Computed properties of TiMoCoAl (Pmmm)

The starting structure is that of TiCo3 (Pm-3m), with 1/3 of the Co replaced by Mo and 1/3 of the Co replaced by Al in one ordered arrangement.

We optimised the atoms and lattice with plane-wave PBE in VASP, keeping the symmetry. For comparison we relaxed it with the machine-learned potential PET-OMat-S, r2SCAN+rVV10 (VASP) and WC (GPAW).

Computing times, on virtual CPUs of a shared server
Method | k-points | One run
PBE (VASP) | 8×11×9 | not given
WC (GPAW) | 8×11×9 | 96 s on 4 CPUs
r2SCAN+rVV10 (VASP) | 8×11×9 | not given
PET-OMat-S | n/a | under 1 s on 1 CPU
One run is the wall time to compute the 4-atom cell from scratch, at fixed geometry with those k-points, plus any analysis of its bands, orbitals and charges, which differs between methods.

The density of states is a broadened average over interpolated bands, and can be 20% or more from the value at the Fermi level itself. The properties listed below are for a state with no moment on Co. The Fermi velocity is from interpolated bands, which at times puts it 10 to 20% too low.

The crystal is orthorhombic (Pmmm). Its primitive cell in extended XYZ format, in Å:
4
Lattice="-4.2835 0 0 0 -3.2049 0 0 0 4.0934" pbc="T T T"
Al -2.142 0 2.047
Ti 0 0 0
Co -2.142 -1.602 0
Mo 0 -1.602 2.047

Formation energy (eV/atom): PBE gives −0.259, PET-OMat-S gives −0.265, WC gives −0.273
Volume per atom (Å³): PBE gives 14.05, PET-OMat-S gives 14.05, r2SCAN+rVV10 gives 13.74, WC gives 13.68
Bulk modulus (GPa): PET-OMat-S gives 163
Density of states at E_F (states/eV per atom): PBE gives 1.10, r2SCAN+rVV10 gives 1.04, WC gives 1.05
Highest phonon at Γ (cm⁻¹): PBE gives 391, PET-OMat-S gives 383
Mean Fermi velocity (10⁵ m/s): PBE gives 3.0, r2SCAN+rVV10 gives 3.1, WC gives 3.1

It has no band gap in PBE, and the states at the Fermi level are mainly Co d and Mo d. The force field EAM disagrees on the volume per atom, giving 15.60 Å³.

At 0 K, PBE finds no imaginary vibration at the zone centre, though PET-OMat-S finds it unstable, with imaginary vibration in a supercell of 64 atoms (down to 54i cm⁻¹).